Relaxed structures: HfWO4

A uniaxial stress strained HfWO4 along [001]. Positive strain is tensile. Indices refer to the conventional cell of the ordered crystal (Cmmm). On the tetragonal axes of the simpler crystal in which Hf and W aren't told apart, [001] is of the type <001>. The atoms and the rest of the lattice relaxed, so that the only stress is the imposed one.

HfWO4 (Cmmm), -1% uniaxial strain along [001], relaxed in r2SCAN (VASP):
{"group": "Cmmm", "cell": {"a": 6.783, "b": 6.963, "c": 3.021}, "sites": [["Hf", "2c", 0, 0.5, 0.5], ["O", "4g", 0.2045, 0.5, 0], ["O", "4j", 0, 0.201, 0.5], ["W", "2a", 0, 0, 0]]}

HfWO4 (Cmmm), -1% uniaxial strain along [001], relaxed in PBE (VASP):
{"group": "Cmmm", "cell": {"a": 6.841, "b": 7.028, "c": 3.031}, "sites": [["Hf", "2c", 0, 0.5, 0.5], ["O", "4g", 0.2048, 0.5, 0], ["O", "4j", 0, 0.2007, 0.5], ["W", "2a", 0, 0, 0]]}

HfWO4 (Cmmm), -2% uniaxial strain along [001], relaxed in r2SCAN (VASP):
{"group": "Cmmm", "cell": {"a": 6.803, "b": 6.994, "c": 2.99}, "sites": [["Hf", "2c", 0, 0.5, 0.5], ["O", "4g", 0.2055, 0.5, 0], ["O", "4j", 0, 0.2024, 0.5], ["W", "2a", 0, 0, 0]]}

HfWO4 (Cmmm), -2% uniaxial strain along [001], relaxed in PBE (VASP):
{"group": "Cmmm", "cell": {"a": 6.862, "b": 7.057, "c": 3.001}, "sites": [["Hf", "2c", 0, 0.5, 0.5], ["O", "4g", 0.206, 0.5, 0], ["O", "4j", 0, 0.2019, 0.5], ["W", "2a", 0, 0, 0]]}

HfWO4 (Cmmm), -3% uniaxial strain along [001], relaxed in r2SCAN (VASP):
{"group": "Cmmm", "cell": {"a": 6.823, "b": 7.023, "c": 2.96}, "sites": [["Hf", "2c", 0, 0.5, 0.5], ["O", "4g", 0.2066, 0.5, 0], ["O", "4j", 0, 0.2037, 0.5], ["W", "2a", 0, 0, 0]]}

HfWO4 (Cmmm), -3% uniaxial strain along [001], relaxed in PBE (VASP):
{"group": "Cmmm", "cell": {"a": 6.884, "b": 7.085, "c": 2.97}, "sites": [["Hf", "2c", 0, 0.5, 0.5], ["O", "4g", 0.2074, 0.5, 0], ["O", "4j", 0, 0.2029, 0.5], ["W", "2a", 0, 0, 0]]}

HfWO4 (Cmmm), -3% uniaxial strain along [001], other dimensions held, relaxed in r2SCAN (VASP):
{"group": "Cmmm", "cell": {"a": 6.763, "b": 6.93, "c": 2.96}, "sites": [["Hf", "2c", 0, 0.5, 0.5], ["O", "4g", 0.2064, 0.5, 0], ["O", "4j", 0, 0.2034, 0.5], ["W", "2a", 0, 0, 0]]}

HfWO4 (Cmmm), -3% uniaxial strain along [001], other dimensions held, relaxed in PBE (VASP):
{"group": "Cmmm", "cell": {"a": 6.82, "b": 6.997, "c": 2.97}, "sites": [["Hf", "2c", 0, 0.5, 0.5], ["O", "4g", 0.2071, 0.5, 0], ["O", "4j", 0, 0.2029, 0.5], ["W", "2a", 0, 0, 0]]}
